Tetragonal Cu4In5Sn3 from first principles

This crystal was modelled from Au4In5Sn3 (I-42m; itself made from AuIn2 by substitution) by replacing Au by Cu.

How was it computed?
Our DFT code relaxed the cell in r2SCAN, with our DFT code's soft PAW datasets, plane waves to 500 eV, Gaussian smearing of 0.1 eV. A copy was also relaxed with the machine-learned potential MACE-MPA-0 and the hybrid HSE12s (our DFT code).

Computing times, on virtual CPUs of a shared AMD EPYC server
Method | k-points | One run
r2SCAN (our DFT code) | 7×7×7 | 3.2 min on 1 CPU
r2SCAN (VASP) | 7×7×7 | not given
HSE06 (our DFT code) | 7×7×7 | 95 s on 16 CPUs
HSE12s (our DFT code) | 7×7×7 | 97 s on 16 CPUs
MACE-MPA-0 | n/a | under 1 s on 1 CPU
One run is the wall time to compute the 12-atom cell from scratch, at fixed geometry with those k-points, plus any analysis of its bands, orbitals and charges, which differs between methods.

HSE12s tends to make a metal's bands too wide and its moments too large, so a GGA is often nearer to measurement. HSE12s is a refit of the screened hybrid HSE06, with more exact exchange of half the range. The density of states is a broadened average over interpolated bands, and can be 20% or more from the value at the Fermi level itself. The k-mesh alone can make changes of about 3% in the density of states, so its trend here is hardly resolved.

What does the calculation predict?
Method | Formation energy (eV/atom) | Volume per atom (Å³) | Bulk modulus (GPa) | Density of states within 0.4 eV of E_F (states/eV per atom)
r2SCAN | −0.034 | 21.20 | n/a | 0.32
MACE-MPA-0 | −0.004 | 22.35 | 57 | n/a
HSE12s | n/a | 21.67 | n/a | 0.30

It has no band gap in r2SCAN. It has none in HSE06 or HSE12s either.

What is known of its stability?
At 0 K, MACE-MPA-0 finds no imaginary vibration at the zone centre.

Where are the atoms?
The crystal is tetragonal (I-42m). Its primitive cell in extended XYZ format, in Å:
12
Lattice="-3.1624 3.1624 6.359 3.1624 -3.1624 6.359 3.1624 3.1624 -6.359" pbc="T T T"
In 3.162 0 0
In 0 3.162 0
In 0 0 9.573
In 0 0 0
In 0 0 3.145
Sn 0 3.162 3.18
Sn 3.162 0 3.18
Sn 0 0 6.359
Cu 1.566 1.566 4.767
Cu 1.596 1.596 -1.593
Cu 1.566 -1.566 7.952
Cu -1.566 1.566 7.952